Relaxed structures: GeSb2S4

One point defect at a time was put into GeSb2S4: Sb vacancy (site 2 of 2); S vacancy (site 1 of 4); S vacancy (site 4 of 4). The perfect cell has 28 atoms. Its lattice was held, and the atoms relaxed.

A neutral Sb vacancy (site 2 of 2) in GeSb2S4 (R3m), 28-atom cell, relaxed in rev-vdW-DF2 (VASP):
{"group": "R3m", "cell": {"a": 7.728, "c": 37.671}, "sites": [["Ge", "3a", 0, 0, 0.4228], ["Ge", "9b", 0.1712, 0.3424, 0.7613], ["S", "3a", 0, 0, 0.1277], ["S", "3a", 0, 0, 0.2884], ["S", "3a", 0, 0, 0.7096], ["S", "3a", 0, 0, 0.8657], ["S", "9b", 0.0012, 0.5006, 0.291], ["S", "9b", 0.0051, 0.5025, 0.8693], ["S", "9b", 0.0241, 0.512, 0.1245], ["S", "9b", 0.1778, 0.3555, 0.0462], ["Sb", "3a", 0, 0, 0.5811], ["Sb", "9b", 0.0014, 0.5007, 0.0029], ["Sb", "9b", 0.167, 0.334, 0.9058]]}

A neutral S vacancy (site 1 of 4) in GeSb2S4 (R3m), 28-atom cell, relaxed in rev-vdW-DF2 (VASP):
{"group": "R3m", "cell": {"a": 7.728, "c": 37.671}, "sites": [["Ge", "3a", 0, 0, 0.4331], ["Ge", "9b", 0.0239, 0.512, 0.435], ["S", "3a", 0, 0, 0.2872], ["S", "3a", 0, 0, 0.732], ["S", "3a", 0, 0, 0.8662], ["S", "9b", 0.0045, 0.5022, 0.2849], ["S", "9b", 0.005, 0.5025, 0.1335], ["S", "9b", 0.0091, 0.5045, 0.8645], ["S", "9b", 0.1671, 0.3342, 0.0394], ["Sb", "3a", 0, 0, 0.0055], ["Sb", "3a", 0, 0, 0.5693], ["Sb", "9b", 0.1686, 0.3372, 0.9034], ["Sb", "9b", 0.1778, 0.3557, 0.3312]]}

A neutral S vacancy (site 4 of 4) in GeSb2S4 (R3m), 28-atom cell, relaxed in rev-vdW-DF2 (VASP):
{"group": "R3m", "cell": {"a": 7.728, "c": 37.671}, "sites": [["Ge", "3a", 0, 0, 0.4321], ["Ge", "9b", 0.0042, 0.5021, 0.4313], ["S", "3a", 0, 0, 0.1281], ["S", "3a", 0, 0, 0.2903], ["S", "3a", 0, 0, 0.8677], ["S", "9b", 0.0025, 0.5012, 0.1307], ["S", "9b", 0.005, 0.5025, 0.8672], ["S", "9b", 0.0054, 0.5027, 0.288], ["S", "9b", 0.1673, 0.3346, 0.0408], ["Sb", "3a", 0, 0, 0.0046], ["Sb", "3a", 0, 0, 0.5725], ["Sb", "9b", 0.1681, 0.3363, 0.9055], ["Sb", "9b", 0.1772, 0.3544, 0.3351]]}
